Relaxed structures: Zr2RhPt3Si4

One point defect at a time was put into Zr2RhPt3Si4: Si vacancy (site 1 of 3); Si vacancy (site 3 of 3); Rh vacancy. The perfect cell has 40 atoms. Its lattice was held, and the atoms relaxed.

A neutral Si vacancy (site 1 of 3) in Zr2RhPt3Si4 (P-4m2), 40-atom cell, relaxed in r2SCAN:
{"group": "I-4m2", "cell": {"a": 7.728, "c": 21.301}, "sites": [["Pt", "2a", 0, 0, 0], ["Pt", "2b", 0, 0, 0.5], ["Pt", "4f", 0, 0.5, 0.0006], ["Pt", "8i", 0, 0.2476, 0.1809], ["Pt", "8i", 0, 0.2525, 0.6802], ["Rh", "8g", 0.2498, 0.2498, 0], ["Si", "2d", 0, 0.5, 0.75], ["Si", "4e", 0, 0, 0.2515], ["Si", "8h", 0.2458, 0.2542, 0.25], ["Si", "8i", 0, 0.2496, 0.5698], ["Si", "8i", 0, 0.2514, 0.0704], ["Zr", "8i", 0, 0.2504, 0.3854], ["Zr", "8i", 0, 0.2527, 0.8873]]}

A neutral Si vacancy (site 1 of 3) in Zr2RhPt3Si4 (P-4m2), 40-atom cell, relaxed in PBEsol:
{"group": "I-4m2", "cell": {"a": 7.692, "c": 21.235}, "sites": [["Pt", "2a", 0, 0, 0], ["Pt", "2b", 0, 0, 0.5], ["Pt", "4f", 0, 0.5, 0.0005], ["Pt", "8i", 0, 0.2497, 0.1803], ["Pt", "8i", 0, 0.252, 0.6802], ["Rh", "8g", 0.2499, 0.2499, 0], ["Si", "2d", 0, 0.5, 0.75], ["Si", "4e", 0, 0, 0.2506], ["Si", "8h", 0.2448, 0.2552, 0.25], ["Si", "8i", 0, 0.2498, 0.5699], ["Si", "8i", 0, 0.2513, 0.0702], ["Zr", "8i", 0, 0.2501, 0.3854], ["Zr", "8i", 0, 0.2521, 0.8868]]}

A neutral Si vacancy (site 3 of 3) in Zr2RhPt3Si4 (P-4m2), 40-atom cell, relaxed in r2SCAN:
39
Lattice="0 7.7284 0 -7.7284 0 0 3.8642 -3.8642 10.6503" pbc="T T T"
Si -5.794 -0.01 1.464
Si -1.935 -0.01 1.464
Si -5.794 3.874 1.464
Si -1.935 3.874 1.464
Zr -3.864 1.932 2.316
Zr -3.864 5.796 2.33
Zr 0 5.796 2.328
Zr 0 1.932 2.374
Pt -5.806 0.009 3.845
Pt -1.922 0.009 3.845
Pt -5.806 3.855 3.845
Pt -1.922 3.855 3.845
Si -3.864 -0.001 5.319
Si 0 0 5.349
Si -1.932 1.932 5.348
Si 1.932 1.932 5.348
Si -3.864 3.865 5.319
Si 0 3.864 5.349
Si -5.794 5.796 5.319
Si -1.934 5.796 5.319
Pt -3.864 -1.932 6.809
Pt 0 -1.932 6.818
Pt -3.864 1.932 6.82
Pt 0 1.932 6.852
Zr -1.869 0.065 8.312
Zr 1.869 0.065 8.312
Zr -1.869 3.799 8.312
Zr 1.869 3.799 8.312
Si -3.864 -1.932 9.153
Si 0 -1.932 9.192
Si -3.864 1.932 9.196
Rh 3.864 -3.861 10.648
Pt -1.939 -1.932 10.641
Pt 1.939 -1.932 10.641
Rh 0 0.013 10.648
Rh 3.864 -0.003 10.648
Pt -1.899 1.932 10.613
Pt 1.899 1.932 10.613
Rh 0 3.852 10.648

A neutral Si vacancy (site 3 of 3) in Zr2RhPt3Si4 (P-4m2), 40-atom cell, relaxed in PBEsol:
39
Lattice="0 7.6916 0 -7.6916 0 0 3.8458 -3.8458 10.6176" pbc="T T T"
Si -5.764 -0.013 1.456
Si -1.927 -0.013 1.456
Si -5.764 3.858 1.456
Si -1.927 3.858 1.456
Zr -3.846 1.923 2.312
Zr -3.846 5.769 2.34
Zr 0 5.769 2.321
Zr 0 1.923 2.368
Pt -5.784 0.014 3.825
Pt -1.908 0.014 3.825
Pt -5.784 3.831 3.825
Pt -1.908 3.831 3.825
Si -3.846 0.003 5.297
Si 0 0.013 5.347
Si -1.91 1.923 5.346
Si 1.91 1.923 5.346
Si -3.846 3.843 5.297
Si 0 3.833 5.347
Si -5.77 5.769 5.298
Si -1.921 5.769 5.298
Pt -3.846 -1.923 6.789
Pt 0 -1.923 6.804
Pt -3.846 1.923 6.806
Pt 0 1.923 6.896
Zr -1.867 0.056 8.274
Zr 1.867 0.056 8.274
Zr -1.867 3.789 8.274
Zr 1.867 3.789 8.274
Si -3.846 -1.923 9.124
Si 0 -1.923 9.165
Si -3.846 1.923 9.168
Rh -3.846 -3.844 10.613
Pt -1.931 -1.923 10.608
Pt 1.931 -1.923 10.608
Rh -3.846 -0.002 10.613
Rh 0 0.014 10.609
Pt -1.884 1.923 10.572
Pt 1.884 1.923 10.572
Rh 0 3.831 10.609

A neutral Rh vacancy in Zr2RhPt3Si4 (P-4m2), 40-atom cell, relaxed in r2SCAN:
{"group": "I-4m2", "cell": {"a": 7.728, "c": 21.301}, "sites": [["Pt", "8g", 0.247, 0.247, 0], ["Pt", "8i", 0, 0.2495, 0.3199], ["Pt", "8i", 0, 0.2513, 0.8199], ["Rh", "2b", 0, 0, 0.5], ["Rh", "4f", 0, 0.5, 0.0001], ["Si", "2c", 0, 0.5, 0.25], ["Si", "2d", 0, 0.5, 0.75], ["Si", "4e", 0, 0, 0.2495], ["Si", "8h", 0.2499, 0.2501, 0.25], ["Si", "8i", 0, 0.2358, 0.933], ["Si", "8i", 0, 0.2473, 0.431], ["Zr", "8i", 0, 0.2494, 0.1109], ["Zr", "8i", 0, 0.2547, 0.6098]]}

A neutral Rh vacancy in Zr2RhPt3Si4 (P-4m2), 40-atom cell, relaxed in PBEsol:
{"group": "I-4m2", "cell": {"a": 7.692, "c": 21.235}, "sites": [["Pt", "8g", 0.2474, 0.2474, 0], ["Pt", "8i", 0, 0.2489, 0.3201], ["Pt", "8i", 0, 0.2516, 0.8207], ["Rh", "2b", 0, 0, 0.5], ["Rh", "4f", 0, 0.5, 0.5002], ["Si", "2c", 0, 0.5, 0.25], ["Si", "2d", 0, 0.5, 0.75], ["Si", "4e", 0, 0, 0.249], ["Si", "8h", 0.2495, 0.2505, 0.75], ["Si", "8i", 0, 0.2318, 0.9335], ["Si", "8i", 0, 0.2476, 0.4311], ["Zr", "8i", 0, 0.2507, 0.112], ["Zr", "8i", 0, 0.2555, 0.6099]]}
